Orthorhombic Pb2ZnTe3 from first principles

The starting structure is that of PbTe (Fm-3m), with 1/3 of the Pb replaced by Zn in one ordered arrangement.

The geometry is from PBE (VASP, 450 eV cutoff) under symmetry constraints. Values from the machine-learned potential PET-OMat-S follow a separate relaxation.

Computing times, on virtual CPUs of a shared server
Method | k-points | One run
PBE (VASP) | 8×8×8 | 3.6 min on 1 CPU
PET-OMat-S | n/a | under 1 s on 1 CPU
One run is the wall time to compute the 6-atom cell from scratch, at fixed geometry with those k-points, plus any analysis of its bands, orbitals and charges, which differs between methods.

A machine-learned potential finds that this structure, once disturbed, distorts and gains at least 49 meV per atom. The density of states is a broadened average over interpolated bands, and can be 20% or more from the value at the Fermi level itself. The orbitals' densities at the program's own Fermi level add up to more than the PBE density of states. Two such values in three are over 10% too low, and some by half.

data_Pb2ZnTe3
_symmetry_space_group_name_H-M 'Immm'
_symmetry_Int_Tables_number 71
_cell_length_a 4.378
_cell_length_b 6.455
_cell_length_c 13.417
_cell_angle_alpha 90
_cell_angle_beta 90
_cell_angle_gamma 90
loop_
_atom_site_label
_atom_site_fract_x
_atom_site_fract_y
_atom_site_fract_z
Zn1 0.5 0 0
Te1 0 0 0.1419
Te2 0 0 0.5
Pb1 0 0.5 0.1706

Formation energy (eV/atom): PBE gives −0.286, PET-OMat-S gives −0.300
Volume per atom (Å³): PBE gives 31.60, PET-OMat-S gives 31.60
Density of states at E_F (states/eV per atom): PBE gives 0.10

It has no band gap in PBE.

At 0 K, PET-OMat-S finds it unstable against strain.